Crystal record: BaAu2PAs (I4mm)

BaAu2PAs was modelled from BaCu2PAs (I4mm; itself made from SrCu2As2 by substitution) by replacing Cu by Au.

The geometry is from PBEsol (VASP, 500 eV cutoff) under symmetry constraints. Single-point runs followed with r2SCAN (VASP). Values from the machine-learned potential SevenNet-0 follow a separate relaxation.

Computing times, on virtual CPUs of a shared server
Method | k-points | One run
PBEsol (VASP) | 10×10×10 | 3 min on 1 CPU
r2SCAN (VASP) | 10×10×10 | 4.1 min on 4 CPUs
SevenNet-0 | n/a | under 1 s on 1 CPU
One run is the wall time to compute the 5-atom cell from scratch, at fixed geometry with those k-points, plus any analysis of its bands, orbitals and charges, which differs between methods.

The cell's proportions changed by 27% as it relaxed. A machine-learned potential finds that this structure, once disturbed, distorts and gains at least 22 meV per atom. The density of states is a broadened average over interpolated bands, and can be 20% or more from the value at the Fermi level itself. The formation energy's elemental references include orthorhombic P.

Formation energy (eV/atom): PBEsol gives −0.508, SevenNet-0 gives −0.599
Volume per atom (Å³): PBEsol gives 21.74, SevenNet-0 gives 23.25
Density of states at E_F (states/eV per atom): PBEsol gives 0.25, r2SCAN gives 0.17

It has no band gap in PBEsol.

At 0 K, SevenNet-0 finds it unstable, with imaginary vibration at the zone centre (down to 28i cm⁻¹).

data_BaAu2PAs
_symmetry_space_group_name_H-M 'I4mm'
_symmetry_Int_Tables_number 107
_cell_length_a 4.601
_cell_length_b 4.601
_cell_length_c 10.272
_cell_angle_alpha 90
_cell_angle_beta 90
_cell_angle_gamma 90
loop_
_atom_site_label
_atom_site_fract_x
_atom_site_fract_y
_atom_site_fract_z
P1 0 0 0.6404
Au1 0 0.5 0.2328
As1 0 0 0.4044
Ba1 0 0 0.9896